Relaxed structures: Mg4PdAl

In Mg4PdAl, every Al atom was replaced by Ga, In, Sn or Tl. Each began in the structure of Mg4PdAl, and the atoms and the lattice relaxed within its symmetry.

Mg4PdAl (I422), relaxed in rMS-RPBEl (VASP):
{"group": "I422", "cell": {"a": 6.805, "c": 5.222}, "sites": [["Al", "2b", 0, 0, 0.5], ["Mg", "8j", 0.1621, 0.3379, 0.25], ["Pd", "2a", 0, 0, 0]]}

Mg4PdAl (I422), relaxed in HSE12s+SOC (our DFT code):
{"group": "I422", "cell": {"a": 6.742, "c": 5.209}, "sites": [["Al", "2b", 0, 0, 0.5], ["Mg", "8j", 0.1622, 0.3378, 0.25], ["Pd", "2a", 0, 0, 0]]}

Mg4PdGa (I422), relaxed in PBEsol (our DFT code):
{"group": "I422", "cell": {"a": 6.645, "c": 5.17}, "sites": [["Ga", "2b", 0, 0, 0.5], ["Mg", "8j", 0.1624, 0.3376, 0.25], ["Pd", "2a", 0, 0, 0]]}

Mg4PdGa (I422), relaxed in rMS-RPBEl (VASP):
{"group": "I422", "cell": {"a": 6.718, "c": 5.246}, "sites": [["Ga", "2b", 0, 0, 0.5], ["Mg", "8j", 0.1632, 0.3368, 0.25], ["Pd", "2a", 0, 0, 0]]}

Mg4PdGa (I422), relaxed in HSE12s+SOC (our DFT code):
{"group": "I422", "cell": {"a": 6.686, "c": 5.219}, "sites": [["Ga", "2b", 0, 0, 0.5], ["Mg", "8j", 0.1631, 0.3369, 0.25], ["Pd", "2a", 0, 0, 0]]}

Mg4PdGa (I422), relaxed in HSE06 (our DFT code):
{"group": "I422", "cell": {"a": 6.68, "c": 5.22}, "sites": [["Ga", "2b", 0, 0, 0.5], ["Mg", "8j", 0.1632, 0.3368, 0.25], ["Pd", "2a", 0, 0, 0]]}

Mg4PdIn (I422), relaxed in PBEsol (our DFT code):
{"group": "I422", "cell": {"a": 6.798, "c": 5.374}, "sites": [["In", "2b", 0, 0, 0.5], ["Mg", "8j", 0.1606, 0.3394, 0.25], ["Pd", "2a", 0, 0, 0]]}

Mg4PdIn (I422), relaxed in rMS-RPBEl (VASP):
{"group": "I422", "cell": {"a": 6.88, "c": 5.431}, "sites": [["In", "2b", 0, 0, 0.5], ["Mg", "8j", 0.1615, 0.3385, 0.25], ["Pd", "2a", 0, 0, 0]]}

Mg4PdIn (I422), relaxed in HSE12s+SOC (our DFT code):
{"group": "I422", "cell": {"a": 6.836, "c": 5.426}, "sites": [["In", "2b", 0, 0, 0.5], ["Mg", "8j", 0.161, 0.339, 0.25], ["Pd", "2a", 0, 0, 0]]}

Mg4PdIn (I422), relaxed in HSE06 (our DFT code):
{"group": "I422", "cell": {"a": 6.836, "c": 5.421}, "sites": [["In", "2b", 0, 0, 0.5], ["Mg", "8j", 0.1609, 0.3391, 0.25], ["Pd", "2a", 0, 0, 0]]}

Mg4PdSn (I422), relaxed in PBEsol (our DFT code):
{"group": "I422", "cell": {"a": 6.89, "c": 5.283}, "sites": [["Mg", "8j", 0.155, 0.345, 0.25], ["Pd", "2a", 0, 0, 0], ["Sn", "2b", 0, 0, 0.5]]}

Mg4PdSn (I422), relaxed in rMS-RPBEl (VASP):
{"group": "I422", "cell": {"a": 6.987, "c": 5.31}, "sites": [["Mg", "8j", 0.1547, 0.3453, 0.25], ["Pd", "2a", 0, 0, 0], ["Sn", "2b", 0, 0, 0.5]]}

Mg4PdSn (I422), relaxed in HSE12s+SOC (our DFT code):
{"group": "I422", "cell": {"a": 6.925, "c": 5.321}, "sites": [["Mg", "8j", 0.156, 0.344, 0.25], ["Pd", "2a", 0, 0, 0], ["Sn", "2b", 0, 0, 0.5]]}

Mg4PdSn (I422), relaxed in HSE06 (our DFT code):
{"group": "I422", "cell": {"a": 6.925, "c": 5.32}, "sites": [["Mg", "8j", 0.1559, 0.3441, 0.25], ["Pd", "2a", 0, 0, 0], ["Sn", "2b", 0, 0, 0.5]]}

Mg4PdTl (I422), relaxed in PBEsol (our DFT code):
{"group": "I422", "cell": {"a": 6.791, "c": 5.453}, "sites": [["Mg", "8j", 0.161, 0.339, 0.25], ["Pd", "2a", 0, 0, 0], ["Tl", "2b", 0, 0, 0.5]]}

Mg4PdTl (I422), relaxed in rMS-RPBEl (VASP):
{"group": "I422", "cell": {"a": 6.86, "c": 5.519}, "sites": [["Mg", "8j", 0.1626, 0.3374, 0.25], ["Pd", "2a", 0, 0, 0], ["Tl", "2b", 0, 0, 0.5]]}

Mg4PdTl (I422), relaxed in HSE12s+SOC (our DFT code):
{"group": "I422", "cell": {"a": 6.811, "c": 5.495}, "sites": [["Mg", "8j", 0.1616, 0.3384, 0.25], ["Pd", "2a", 0, 0, 0], ["Tl", "2b", 0, 0, 0.5]]}

Mg4PdTl (I422), relaxed in HSE06 (our DFT code):
{"group": "I422", "cell": {"a": 6.824, "c": 5.499}, "sites": [["Mg", "8j", 0.1613, 0.3387, 0.25], ["Pd", "2a", 0, 0, 0], ["Tl", "2b", 0, 0, 0.5]]}

Mg4PdTl (I422), relaxed in LDA (SIESTA):
{"group": "I422", "cell": {"a": 6.714, "c": 5.407}, "sites": [["Mg", "8j", 0.1591, 0.3409, 0.25], ["Pd", "2a", 0, 0, 0], ["Tl", "2b", 0, 0, 0.5]]}

Mg4PdSn (I422), held on the lattice of Mg4PdAl, relaxed in r2SCAN (our DFT code):
{"group": "I422", "cell": {"a": 6.725, "c": 5.185}, "sites": [["Mg", "8j", 0.1542, 0.3458, 0.25], ["Pd", "2a", 0, 0, 0], ["Sn", "2b", 0, 0, 0.5]]}

Mg4PdSn (I422), held on the lattice of Mg4PdAl, relaxed in PBEsol (our DFT code):
{"group": "I422", "cell": {"a": 6.721, "c": 5.159}, "sites": [["Mg", "8j", 0.1535, 0.3465, 0.25], ["Pd", "2a", 0, 0, 0], ["Sn", "2b", 0, 0, 0.5]]}

Mg4PdSn (I422), held on the lattice of Mg4PdAl, relaxed in rMS-RPBEl (VASP):
{"group": "I422", "cell": {"a": 6.804, "c": 5.223}, "sites": [["Mg", "8j", 0.154, 0.346, 0.25], ["Pd", "2a", 0, 0, 0], ["Sn", "2b", 0, 0, 0.5]]}

Mg4PdSn (I422), held on the lattice of Mg4PdAl, relaxed in HSE12s+SOC (our DFT code):
{"group": "I422", "cell": {"a": 6.742, "c": 5.209}, "sites": [["Mg", "8j", 0.1546, 0.3454, 0.25], ["Pd", "2a", 0, 0, 0], ["Sn", "2b", 0, 0, 0.5]]}

Mg4PdSn (I422), held on the lattice of Mg4PdAl, relaxed in HSE06 (our DFT code):
{"group": "I422", "cell": {"a": 6.741, "c": 5.209}, "sites": [["Mg", "8j", 0.1545, 0.3455, 0.25], ["Pd", "2a", 0, 0, 0], ["Sn", "2b", 0, 0, 0.5]]}
